Relaxed structures: MgPt8

In MgPt8, every Pt atom was replaced by Ni, Ir or Au. Each began in the structure of MgPt8, and the atoms and the lattice relaxed within its symmetry.

MgPt8 (I4/mmm), relaxed in PBEsol (Quantum ESPRESSO):
{"group": "I4/mmm", "cell": {"a": 8.29, "c": 3.907}, "sites": [["Mg", "2a", 0, 0, 0], ["Pt", "8h", 0.1649, 0.1649, 0.5], ["Pt", "8i", 0, 0.3306, 0]]}

MgIr8 (I4/mmm), relaxed in PBEsol (Quantum ESPRESSO):
{"group": "I4/mmm", "cell": {"a": 8.154, "c": 3.847}, "sites": [["Ir", "8h", 0.1717, 0.1717, 0.5], ["Ir", "8i", 0, 0.3326, 0], ["Mg", "2a", 0, 0, 0]]}

MgAu8 (I4/mmm), relaxed in PBEsol (Quantum ESPRESSO):
{"group": "I4/mmm", "cell": {"a": 8.644, "c": 4.072}, "sites": [["Au", "8h", 0.1641, 0.1641, 0.5], ["Au", "8i", 0, 0.3313, 0], ["Mg", "2a", 0, 0, 0]]}

MgAu8 (I4/mmm), held on the lattice of MgPt8, relaxed in r2SCAN (VASP):
{"group": "I4/mmm", "cell": {"a": 8.352, "c": 3.933}, "sites": [["Au", "8h", 0.1631, 0.1631, 0.5], ["Au", "8i", 0, 0.3301, 0], ["Mg", "2a", 0, 0, 0]]}

MgAu8 (I4/mmm), held on the lattice of MgPt8, relaxed in PBEsol (Quantum ESPRESSO):
{"group": "I4/mmm", "cell": {"a": 8.29, "c": 3.908}, "sites": [["Au", "8h", 0.1635, 0.1635, 0.5], ["Au", "8i", 0, 0.3305, 0], ["Mg", "2a", 0, 0, 0]]}
